Relaxed structures: GeTiO3

Biaxial strain was applied to GeTiO3 in the (0001) plane. Positive strain is tensile. The atoms and the rest of the lattice relaxed, so that the only stress is the imposed one.

GeTiO3 (R-3), relaxed in rev-vdW-DF2 (VASP):
{"group": "R-3", "cell": {"a": 5.011, "c": 19.516}, "sites": [["Ge", "6c", 0, 0, 0.3948], ["O", "18f", 0.0018, 0.3426, 0.5547], ["Ti", "6c", 0, 0, 0.1722]]}

GeTiO3 (R-3), -1% biaxial strain in the (0001) plane, relaxed in rev-vdW-DF2 (VASP):
{"group": "R-3", "cell": {"a": 4.961, "c": 19.702}, "sites": [["Ge", "6c", 0, 0, 0.3945], ["O", "18f", 0.0027, 0.3423, 0.5547], ["Ti", "6c", 0, 0, 0.1723]]}

GeTiO3 (R-3), -2% biaxial strain in the (0001) plane, relaxed in rev-vdW-DF2 (VASP) (doubtful):
{"group": "R-3", "cell": {"a": 4.91, "c": 19.849}, "sites": [["Ge", "6c", 0, 0, 0.394], ["O", "18f", 0.0036, 0.6614, 0.5548], ["Ti", "6c", 0, 0, 0.1727]]}

GeTiO3 (R-3), -3% biaxial strain in the (0001) plane, relaxed in rev-vdW-DF2 (VASP) (doubtful):
{"group": "R-3", "cell": {"a": 4.86, "c": 20.019}, "sites": [["Ge", "6c", 0, 0, 0.3936], ["O", "18f", 0.004, 0.3287, 0.8883], ["Ti", "6c", 0, 0, 0.1731]]}

GeTiO3 (R-3), -3% biaxial strain in the (0001) plane, other dimensions held, relaxed in rev-vdW-DF2 (VASP) (doubtful):
{"group": "R-3", "cell": {"a": 4.86, "c": 19.603}, "sites": [["Ge", "6c", 0, 0, 0.3916], ["O", "18f", 0.0041, 0.3287, 0.8893], ["Ti", "6c", 0, 0, 0.173]]}
